Relaxed structures: TaWSe4

A uniaxial stress strained TaWSe4 along [11-20]. Positive strain is tensile. The atoms and the rest of the lattice relaxed, so that the only stress is the imposed one.

TaWSe4 (P-6m2), -2% uniaxial strain along [11-20], relaxed in PBE+D3(BJ) (VASP):
{"group": "Amm2", "cell": {"a": 12.722, "b": 3.286, "c": 5.836}, "sites": [["Se", "4c", 0.1311, 0, 0.3354], ["Se", "4c", 0.3651, 0, 0.6646], ["Ta", "2b", 0.5, 0, 0.333], ["W", "2a", 0, 0, 0.667]]}

TaWSe4 (P-6m2), -1% uniaxial strain along [11-20], relaxed in PBE+D3(BJ) (VASP):
{"group": "Amm2", "cell": {"a": 12.707, "b": 3.319, "c": 5.822}, "sites": [["Se", "4c", 0.1309, 0, 0.3344], ["Se", "4c", 0.3653, 0, 0.6656], ["Ta", "2b", 0.5, 0, 0.3332], ["W", "2a", 0, 0, 0.6669]]}

TaWSe4 (P-6m2), +1% uniaxial strain along [11-20], relaxed in PBE+D3(BJ) (VASP):
{"group": "Amm2", "cell": {"a": 12.679, "b": 3.386, "c": 5.792}, "sites": [["Se", "4c", 0.1305, 0, 0.6678], ["Se", "4c", 0.3657, 0, 0.3322], ["Ta", "2b", 0.5, 0, 0.6664], ["W", "2a", 0, 0, 0.3336]]}

TaWSe4 (P-6m2), +2% uniaxial strain along [11-20], relaxed in PBE+D3(BJ) (VASP):
{"group": "Amm2", "cell": {"a": 12.667, "b": 3.42, "c": 5.776}, "sites": [["Se", "4c", 0.1302, 0, 0.6689], ["Se", "4c", 0.3659, 0, 0.3311], ["Ta", "2b", 0.5, 0, 0.6662], ["W", "2a", 0, 0, 0.3338]]}

TaWSe4 (P-6m2), +2% uniaxial strain along [11-20], other dimensions held, relaxed in PBE+D3(BJ) (VASP):
{"group": "Amm2", "cell": {"a": 12.691, "b": 3.42, "c": 5.807}, "sites": [["Se", "4c", 0.1298, 0, 0.6684], ["Se", "4c", 0.3664, 0, 0.3315], ["Ta", "2b", 0.5, 0, 0.6663], ["W", "2a", 0, 0, 0.3337]]}
